Relaxed structures: InGa4As3Sb2

Films of InGa4As3Sb2 with (010) faces were cut to different thicknesses. Each has the bulk's composition, and bare surfaces. Indices refer to the conventional cell of the ordered crystal (Imm2). On the tetragonal axes of the simpler crystal in which As and Sb aren't told apart, (010) is of the type {100}. The in-plane lattice was held at the bulk's, and all atoms relaxed.

The (010) surface of InGa4As3Sb2 (Imm2), 4.3 Å film, relaxed in PBE (VASP):
20
Lattice="4.2541 0 0 0 30.1346 0 0 0 15.1347" pbc="T T F"
Sb 0 28.517 5.586
Sb 0 22.33 5.911
As 0 4.398 6.438
As 0 10.236 6.525
As 0 16.268 6.715
In 2.127 27.268 6.883
Ga 2.127 21.24 7.047
Ga 2.127 3.315 7.226
Ga 0 0.312 7.399
Ga 2.127 9.255 7.477
Ga 2.127 15.379 7.735
Ga 0 24.322 7.657
Ga 0 18.382 7.909
Ga 0 6.173 8.088
In 0 12.201 8.251
As 2.127 1.201 8.419
As 2.127 25.303 8.61
As 2.127 19.466 8.697
Sb 2.127 7.263 9.223
Sb 2.127 13.449 9.548

The (010) surface of InGa4As3Sb2 (Imm2), 6.4 Å film, relaxed in PBE (VASP):
30
Lattice="4.2541 0 0 0 30.1346 0 0 0 17.2695" pbc="T T F"
Sb 0 28.882 6.126
As 0 10.393 6.234
Sb 0 22.577 6.18
As 0 4.378 6.365
As 0 16.845 6.36
Ga 2.127 9.198 6.866
Ga 2.127 15.615 6.91
Ga 2.127 21.218 6.948
In 2.127 27.252 6.862
Ga 2.127 3.173 6.964
As 2.127 1.319 8.635
Ga 0 5.497 8.635
Sb 2.127 7.161 8.635
In 0 11.659 8.635
Sb 2.127 13.544 8.635
Ga 0 17.946 8.635
As 2.127 19.39 8.635
Ga 0 23.799 8.635
As 2.127 25.251 8.635
Ga 0 29.993 8.635
Ga 2.127 3.173 10.306
Ga 2.127 21.218 10.321
Ga 2.127 9.198 10.404
Ga 2.127 15.615 10.36
In 2.127 27.252 10.408
As 0 4.378 10.904
As 0 16.845 10.91
As 0 10.393 11.036
Sb 0 22.577 11.089
Sb 0 28.882 11.144

The (010) surface of InGa4As3Sb2 (Imm2), 8.5 Å film, relaxed in PBE (VASP):
40
Lattice="4.2541 0 0 0 30.1346 0 0 0 19.4042" pbc="T T F"
As 0 10.405 6.064
Sb 0 28.885 6.139
Sb 0 22.483 6.235
As 0 4.394 6.332
As 0 16.878 6.377
Ga 2.127 9.272 6.793
Ga 2.127 15.675 6.972
Ga 2.127 3.271 7.075
In 2.127 27.363 7.107
Ga 2.127 21.214 7.165
In 0 11.759 8.384
Ga 0 0.039 8.51
Ga 0 5.705 8.459
Ga 0 23.903 8.542
Sb 2.127 7.313 8.598
Sb 2.127 13.59 8.621
Ga 0 17.995 8.618
As 2.127 1.443 8.728
As 2.127 19.391 8.816
As 2.127 25.303 8.758
As 0 4.323 10.588
As 0 10.235 10.647
As 0 16.51 10.676
Ga 2.127 2.928 10.786
Sb 0 22.381 10.806
Sb 0 28.657 10.783
Ga 2.127 8.835 10.862
Ga 2.127 15.106 10.894
Ga 2.127 20.772 10.945
In 2.127 26.826 11.021
Ga 0 6.147 12.239
In 0 12.296 12.297
Ga 0 18.338 12.329
Ga 0 0.607 12.432
Ga 0 24.339 12.612
As 2.127 1.811 13.027
As 2.127 19.461 13.072
Sb 2.127 7.415 13.169
Sb 2.127 13.818 13.265
As 2.127 25.473 13.34
